Relaxed structures: Ti2SiGe

One point defect at a time was put into Ti2SiGe: Si vacancy; C interstitial. The perfect cell has 36 atoms. Its lattice was held, and the atoms relaxed.

A neutral Si vacancy in Ti2SiGe (P-6m2), 36-atom cell, relaxed in PBEsol (VASP):
{"group": "R3m", "cell": {"a": 10.431, "c": 19.396}, "sites": [["Ge", "9b", 0.0997, 0.5499, 0.358], ["Ge", "9b", 0.1052, 0.5526, 0.0288], ["Ge", "9b", 0.1085, 0.5542, 0.6964], ["Si", "3a", 0, 0, 0.1958], ["Si", "3a", 0, 0, 0.5283], ["Si", "18c", 0.0078, 0.3354, 0.5277], ["Ti", "9b", 0.1999, 0.0999, 0.9404], ["Ti", "9b", 0.2019, 0.1009, 0.7794], ["Ti", "9b", 0.2211, 0.4421, 0.9427], ["Ti", "9b", 0.2212, 0.1106, 0.4463], ["Ti", "9b", 0.2217, 0.4433, 0.7818], ["Ti", "9b", 0.2222, 0.4444, 0.2758]]}

A neutral C interstitial in Ti2SiGe (P-6m2), 36-atom cell, relaxed in PBEsol (VASP):
{"group": "R3m", "cell": {"a": 10.431, "c": 19.396}, "sites": [["C", "3a", 0, 0, 0.6447], ["Ge", "3a", 0, 0, 0.1437], ["Ge", "3a", 0, 0, 0.4731], ["Ge", "3a", 0, 0, 0.818], ["Ge", "18c", 0.0036, 0.3364, 0.4782], ["Si", "9b", 0.2165, 0.4329, 0.646], ["Si", "9b", 0.2197, 0.4393, 0.3107], ["Si", "9b", 0.2216, 0.1108, 0.3113], ["Ti", "9b", 0.1037, 0.2074, 0.7259], ["Ti", "9b", 0.105, 0.21, 0.5634], ["Ti", "9b", 0.1096, 0.5548, 0.0595], ["Ti", "9b", 0.1109, 0.2218, 0.0598], ["Ti", "9b", 0.1109, 0.2219, 0.8995], ["Ti", "9b", 0.111, 0.2219, 0.2279]]}
